Relaxed structures: GeSi3O8

In GeSi3O8, one O atom in 16 (site 1 of 3) was replaced by F or P. All runs used one cell of 24 atoms, in which the atoms and the lattice relaxed.

F substituting for O (site 1 of 3) in GeSi3O8 (Cmmm), 1 in 16, relaxed in PBEsol (GPAW):
{"group": "Imm2", "cell": {"a": 5.974, "b": 11.178, "c": 6.187}, "sites": [["F", "2b", 0, 0.5, 0.6868], ["Ge", "2a", 0, 0, 0.9986], ["Ge", "2b", 0, 0.5, 0.0293], ["O", "2a", 0, 0, 0.3141], ["O", "2a", 0, 0, 0.6828], ["O", "2b", 0, 0.5, 0.3362], ["O", "4d", 0, 0.2491, 0.302], ["O", "4d", 0, 0.2516, 0.6922], ["O", "8e", 0.1991, 0.1303, 0.9991], ["O", "8e", 0.2032, 0.3627, 0.0005], ["Si", "4d", 0, 0.1266, 0.4981], ["Si", "4d", 0, 0.2504, 0.9947], ["Si", "4d", 0, 0.3645, 0.4899]]}

P substituting for O (site 1 of 3) in GeSi3O8 (Cmmm), 1 in 16, spin-polarized, relaxed in PBEsol (GPAW):
{"group": "Imm2", "cell": {"a": 6.038, "b": 11.251, "c": 6.374}, "sites": [["Ge", "2a", 0, 0, 0.0065], ["Ge", "2b", 0, 0.5, 0.9557], ["O", "2a", 0, 0, 0.3211], ["O", "2a", 0, 0, 0.6848], ["O", "2b", 0, 0.5, 0.6767], ["O", "4d", 0, 0.2426, 0.6867], ["O", "4d", 0, 0.2456, 0.3094], ["O", "8e", 0.1934, 0.1328, 0.0127], ["O", "8e", 0.1982, 0.3641, 0.9867], ["P", "2b", 0, 0.5, 0.2922], ["Si", "4d", 0, 0.1249, 0.4997], ["Si", "4d", 0, 0.2506, 0.0254], ["Si", "4d", 0, 0.3578, 0.5115]]}
